Computed properties of Zr5S2Se4Te4 (P3m1)

This crystal was derived from Pt5S2Se4Te4 (P3m1; itself made from PtSe2 by substitution) by replacing Pt by Zr.

How was it computed?
r2SCAN+D3(BJ): meta-GGA DFT (VASP), gave the structure
HSE06+D3(BJ): hybrid DFT (VASP), at the r2SCAN+D3(BJ) geometry
rev-vdW-DF2: plane-wave DFT (VASP), relaxed for itself

Computing times, on virtual CPUs of a shared AMD EPYC server
Method | k-points | One run
r2SCAN+D3(BJ) (VASP) | 10×10×2 | 3.9 min on 8 CPUs
rev-vdW-DF2 (VASP) | 10×10×2 | 2.5 min on 12 CPUs
HSE06+D3(BJ) (VASP) | 10×10×2 | 1.7 h on 16 CPUs
One run is the wall time to compute the 15-atom cell from scratch, at fixed geometry with those k-points, plus any analysis of its bands, orbitals and charges, which differs between methods. HSE06+D3(BJ) (VASP) takes its exact exchange from every second k-point along each axis.

The cell's proportions changed by 30% as it relaxed. The formation energy's elemental references include the S8 molecule. HSE06+D3(BJ) tends to make a metal's bands too wide and its moments too large, so a GGA is often nearer to measurement. The density of states is a broadened average over interpolated bands, and can be 20% or more from the value at the Fermi level itself.

What does the calculation predict?
Property | Method and value
Formation energy (eV/atom) | r2SCAN+D3(BJ) gives −1.416, rev-vdW-DF2 gives −1.240
Volume per atom (Å³) | r2SCAN+D3(BJ) gives 26.96, rev-vdW-DF2 gives 26.46
Density of states within 0.4 eV of E_F (states/eV per atom) | r2SCAN+D3(BJ) gives 0.23, HSE06+D3(BJ) gives 0.15, rev-vdW-DF2 gives 0.30

It has no band gap in r2SCAN+D3(BJ), and the states at the Fermi level are mainly Zr d. It has none in HSE06+D3(BJ) either.

Where are the atoms?
The crystal is trigonal, P3m1 (No. 156), with a = 3.827 Å, c = 31.879 Å. Its sites are S 1a (0, 0, 0.3481), 1c (2/3, 1/3, 0.6395); Se 1a (0, 0, 0.1562), 1c (2/3, 1/3, 0.0611), 1c (2/3, 1/3, 0.2534), 1a (0, 0, 0.5479); Te 1c (2/3, 1/3, 0.4479), 1a (0, 0, 0.7376), 1a (0, 0, 0.9550), 1c (2/3, 1/3, 0.8535); Zr 1b (1/3, 2/3, 0.0141), 1b (1/3, 2/3, 0.2048), 1b (1/3, 2/3, 0.3882), 1b (1/3, 2/3, 0.5973), 1b (1/3, 2/3, 0.7956).